Relaxed structures: Ti3MoSi2C6

One point defect at a time was put into Ti3MoSi2C6: C vacancy (site 1 of 3); Si vacancy. The perfect cell has 36 atoms. Its lattice was held, and the atoms relaxed.

Ti3MoSi2C6 (C2), relaxed in PBEsol:
{"group": "C2", "cell": {"a": 10.182, "b": 4.558, "c": 6.519, "beta": 108.1}, "sites": [["C", "4c", 0.0101, 0.99, 0.7519], ["C", "4c", 0.1628, 0.5071, 0.6038], ["C", "4c", 0.1741, 0.5049, 0.0785], ["Mo", "2b", 0, 0.2471, 0.5], ["Si", "4c", 0.1712, 0.7526, 0.8455], ["Ti", "2a", 0, 0.2573, 0], ["Ti", "4c", 0.1669, 0.7432, 0.3371]]}

A neutral C vacancy (site 1 of 3) in Ti3MoSi2C6 (C2), 36-atom cell, relaxed in r2SCAN:
35
Lattice="-3.0735 -2.2882 -6.2182 2.0491 4.5763 -6.2183 5.1226 -6.8645 -0.0001" pbc="T T T"
C 0.43 0.054 -11.786
Ti 2.065 -1.166 -11.426
C 3.653 -4.612 -10.802
Si 0.024 1.174 -10.275
C 1.484 -2.251 -9.795
Ti 3.009 -3.442 -9.2
C 4.677 -2.31 -8.886
C -0.421 0.058 -8.807
Si 1.018 -1.106 -8.352
Si 0.991 3.415 -8.363
C 2.487 -0.021 -7.803
Ti 4.096 -1.203 -7.258
Ti 3.969 -5.68 -7.236
Ti -1.007 -3.461 -7.243
C 0.617 -2.254 -6.882
C 0.558 2.291 -6.858
Mo 2.091 -3.431 -6.252
Mo 2.011 -8.058 -6.211
Mo 2.056 1.136 -6.227
C 3.517 -6.851 -5.622
C 3.464 -2.221 -5.552
Ti 5.092 -3.453 -5.205
Ti 0.03 -1.171 -5.216
C 1.671 -4.636 -4.697
C 1.65 -0.012 -4.632
Si 3.09 -5.755 -4.117
Si 3.11 -1.097 -4.064
C 4.51 -4.598 -3.615
C -0.58 -2.269 -3.6
Ti 1.071 -3.396 -3.149
Ti 1.026 1.188 -3.067
C 2.708 -2.257 -2.625
Si 4.102 -3.455 -2.157
C 0.394 -0.073 -1.554
C 3.672 -4.54 -0.649

A neutral C vacancy (site 1 of 3) in Ti3MoSi2C6 (C2), 36-atom cell, relaxed in PBEsol:
35
Lattice="-3.0601 -2.2788 -6.1989 2.0309 4.5576 -6.1944 5.091 -6.8364 0.0045" pbc="T T T"
C 0.413 0.049 -11.742
Ti 2.047 -1.16 -11.393
C 3.615 -4.587 -10.757
Si 0.014 1.172 -10.236
C 1.473 -2.241 -9.774
Ti 2.98 -3.428 -9.171
C 4.63 -2.294 -8.842
C -0.435 0.06 -8.767
Si 1.004 -1.103 -8.329
Si 0.973 3.402 -8.331
C 2.471 -0.025 -7.773
Ti 3.928 -5.655 -7.209
Ti -1.011 -3.45 -7.211
Ti 4.066 -1.197 -7.217
C 0.616 -2.256 -6.861
C 0.54 2.272 -6.836
Mo 2.063 -3.456 -6.254
Mo 2.005 -8.025 -6.177
Mo 2.038 1.129 -6.204
C 3.501 -6.816 -5.596
C 3.423 -2.237 -5.541
Ti 5.06 -3.444 -5.185
Ti 0.028 -1.174 -5.208
C 1.658 -4.608 -4.679
C 1.63 -0.013 -4.621
Si 3.075 -5.722 -4.086
Si 3.086 -1.096 -4.056
C 4.492 -4.556 -3.584
C -0.573 -2.254 -3.593
Ti 1.059 -3.38 -3.133
Ti 1.018 1.181 -3.058
C 2.675 -2.241 -2.612
Si 4.08 -3.411 -2.126
C 0.39 -0.067 -1.541
C 3.659 -4.527 -0.639

A neutral Si vacancy in Ti3MoSi2C6 (C2), 36-atom cell, relaxed in r2SCAN:
35
Lattice="-3.0735 -2.2882 -6.2182 2.0491 4.5763 -6.2183 5.1226 -6.8645 -0.0001" pbc="T T T"
C 0.435 -0.022 -11.855
Ti 2.065 -1.149 -11.409
C 3.689 -4.642 -10.867
Si 0.019 1.11 -10.36
C 1.45 -2.283 -9.828
Ti 3.098 -3.394 -9.316
C 4.433 -2.052 -8.903
C -0.449 0.004 -8.904
Si 0.994 -1.123 -8.411
C 2.472 -4.623 -7.764
C 2.418 -0.041 -7.786
Ti 4.114 -5.76 -7.26
Ti -0.99 -3.449 -7.222
Ti 4.09 -1.149 -7.245
C 0.618 -2.22 -6.896
C 0.554 2.137 -6.599
Mo 2.055 -8 -6.181
Mo 2.047 -3.437 -6.236
Mo 2.036 1.073 -6.194
C 3.517 -6.782 -5.573
C 3.489 -2.257 -5.577
Ti 5.112 -3.459 -5.171
Ti -0.013 -1.184 -5.189
C 1.671 -4.595 -4.721
C 1.631 -0.091 -4.604
Si 3.099 -5.684 -4.084
Si 3.098 -1.138 -4.064
C -0.493 -2.491 -3.858
C 4.518 -4.536 -3.554
Ti 1.026 -3.422 -3.131
Ti 0.995 1.147 -3.099
C 2.65 -2.26 -2.62
Si 4.065 -3.407 -2.113
C 0.62 0.154 -1.403
C 3.658 -4.504 -0.607

A neutral Si vacancy in Ti3MoSi2C6 (C2), 36-atom cell, relaxed in PBEsol:
35
Lattice="-3.0601 -2.2788 -6.1989 2.0309 4.5576 -6.1944 5.091 -6.8364 0.0045" pbc="T T T"
C 0.433 -0.022 -11.806
Ti 2.048 -1.154 -11.367
C 3.656 -4.616 -10.823
Si 0.012 1.106 -10.314
C 1.44 -2.275 -9.789
Ti 3.072 -3.379 -9.275
C 4.393 -2.028 -8.853
C -0.466 0.004 -8.866
Si 0.976 -1.119 -8.379
C 2.45 -4.601 -7.733
C 2.395 -0.042 -7.745
Ti 4.085 -5.732 -7.23
Ti -1.006 -3.436 -7.195
Ti 4.053 -1.142 -7.191
C 0.599 -2.217 -6.867
C 0.553 2.161 -6.62
Mo 2.036 -7.97 -6.158
Mo 2.025 -3.423 -6.211
Mo 2.018 1.079 -6.174
C 3.497 -6.761 -5.558
C 3.46 -2.257 -5.547
Ti 5.086 -3.444 -5.163
Ti -0.011 -1.18 -5.175
C 1.653 -4.582 -4.704
C 1.615 -0.079 -4.597
Si 3.085 -5.662 -4.072
Si 3.072 -1.133 -4.042
C -0.481 -2.473 -3.827
C 4.498 -4.513 -3.551
Ti 1.027 -3.423 -3.114
Ti 0.982 1.138 -3.087
C 2.624 -2.251 -2.602
Si 4.04 -3.395 -2.108
C 0.581 0.126 -1.415
C 3.639 -4.491 -0.603
